Trigonal Cd4HgS5 from first principles

The starting structure is that of CdS (F-43m), with 1/5 of the Cd replaced by Hg in one ordered arrangement.

How was it computed?
VASP relaxed the cell in PBE, with PBE PAW potentials (S, Cd, Hg), a 450 eV cutoff, Gaussian smearing of 0.02 eV. A copy was also relaxed with the machine-learned potential PET-OMat-S+D3(BJ).

Computing times, on virtual CPUs of a shared server
Method | k-points | One run
PBE (VASP) | 7×7×7 | 5.6 min on 1 CPU
PET-OMat-S+D3(BJ) | n/a | under 1 s on 1 CPU
One run is the wall time to compute the 10-atom cell from scratch, at fixed geometry with those k-points, plus any analysis of its bands, orbitals and charges, which differs between methods.

Spin-orbit coupling is left out of the properties listed below, though the crystal holds Hg. The formation energy's elemental references include the S8 molecule.

Where are the atoms?
The crystal is trigonal (R3m). Its primitive cell in POSCAR format:
Cd4HgS5
1.0
-4.206 0 0
2.103 -3.6425 0
2.103 1.2142 17.1514
S Cd Hg
5 4 1
Direct
0.8995 0.9498 0.8493
0.1 0.55 0.65
0.3004 0.1502 0.4506
0.501 0.7505 0.2515
0.6989 0.3494 0.0483
0.9996 0.9998 0.9993
0.1999 0.5999 0.7998
0.4003 0.2002 0.6005
0.6009 0.8004 0.4013
0.7996 0.3998 0.1994

What does the calculation predict?
Band gap (eV): PBE gives 0.52
Formation energy (eV/atom): PBE gives −0.531, PET-OMat-S+D3(BJ) gives −0.585
Volume per atom (Å³): PBE gives 26.28, PET-OMat-S+D3(BJ) gives 25.34
Bulk modulus (GPa): PBE gives 53, PET-OMat-S+D3(BJ) gives 58
Harmonic-mean electron mass (m_e): PBE gives 0.077
Harmonic-mean hole mass (m_e): PBE gives 0.23

In PBE the gap is direct; the valence edge is mainly S p; the conduction edge is mainly S s, Cd s and Hg s. Local-orbital LDA in the program CP2K disagrees on the band gap, giving 0.25 eV.

What is known of its stability?
At 0 K, PBE finds no imaginary vibration at the zone centre.